Relaxed structures: TiTaNb2Ru4

Hydrostatic pressure was applied to TiTaNb2Ru4. The atoms and the lattice relaxed at each pressure.

TiTaNb2Ru4 (Amm2), at 2 GPa, relaxed in r2SCAN (VASP):
{"group": "Amm2", "cell": {"a": 4.324, "b": 6.574, "c": 8.637}, "sites": [["Nb", "2a", 0, 0, 0.008], ["Nb", "2b", 0.5, 0, 0.2384], ["Ru", "4d", 0, 0.2373, 0.7497], ["Ru", "4e", 0.5, 0.2294, 0.5], ["Ta", "2b", 0.5, 0, 0.7607], ["Ti", "2a", 0, 0, 0.4935]]}

TiTaNb2Ru4 (Amm2), at 2 GPa, relaxed in PBEsol (VASP):
{"group": "Amm2", "cell": {"a": 4.29, "b": 6.541, "c": 8.566}, "sites": [["Nb", "2a", 0, 0, 0.0079], ["Nb", "2b", 0.5, 0, 0.2382], ["Ru", "4d", 0, 0.2377, 0.7496], ["Ru", "4e", 0.5, 0.2288, 0.5001], ["Ta", "2b", 0.5, 0, 0.7612], ["Ti", "2a", 0, 0, 0.4934]]}

TiTaNb2Ru4 (Amm2), at 4 GPa, relaxed in r2SCAN (VASP):
{"group": "Amm2", "cell": {"a": 4.313, "b": 6.555, "c": 8.616}, "sites": [["Nb", "2a", 0, 0, 0.0078], ["Nb", "2b", 0.5, 0, 0.2382], ["Ru", "4d", 0, 0.2376, 0.7497], ["Ru", "4e", 0.5, 0.2293, 0.5], ["Ta", "2b", 0.5, 0, 0.7609], ["Ti", "2a", 0, 0, 0.4937]]}

TiTaNb2Ru4 (Amm2), at 4 GPa, relaxed in PBEsol (VASP):
{"group": "Amm2", "cell": {"a": 4.279, "b": 6.525, "c": 8.545}, "sites": [["Nb", "2a", 0, 0, 0.0077], ["Nb", "2b", 0.5, 0, 0.238], ["Ru", "4d", 0, 0.2381, 0.7496], ["Ru", "4e", 0.5, 0.2286, 0.5001], ["Ta", "2b", 0.5, 0, 0.7614], ["Ti", "2a", 0, 0, 0.4936]]}

TiTaNb2Ru4 (Amm2), at 6 GPa, relaxed in r2SCAN (VASP):
{"group": "Amm2", "cell": {"a": 4.303, "b": 6.538, "c": 8.595}, "sites": [["Nb", "2a", 0, 0, 0.0076], ["Nb", "2b", 0.5, 0, 0.238], ["Ru", "4d", 0, 0.238, 0.7497], ["Ru", "4e", 0.5, 0.2291, 0.5], ["Ta", "2b", 0.5, 0, 0.7611], ["Ti", "2a", 0, 0, 0.4938]]}

TiTaNb2Ru4 (Amm2), at 6 GPa, relaxed in PBEsol (VASP):
{"group": "Amm2", "cell": {"a": 4.269, "b": 6.508, "c": 8.524}, "sites": [["Nb", "2a", 0, 0, 0.0075], ["Nb", "2b", 0.5, 0, 0.2378], ["Ru", "4d", 0, 0.2384, 0.7496], ["Ru", "4e", 0.5, 0.2285, 0.5001], ["Ta", "2b", 0.5, 0, 0.7616], ["Ti", "2a", 0, 0, 0.4937]]}
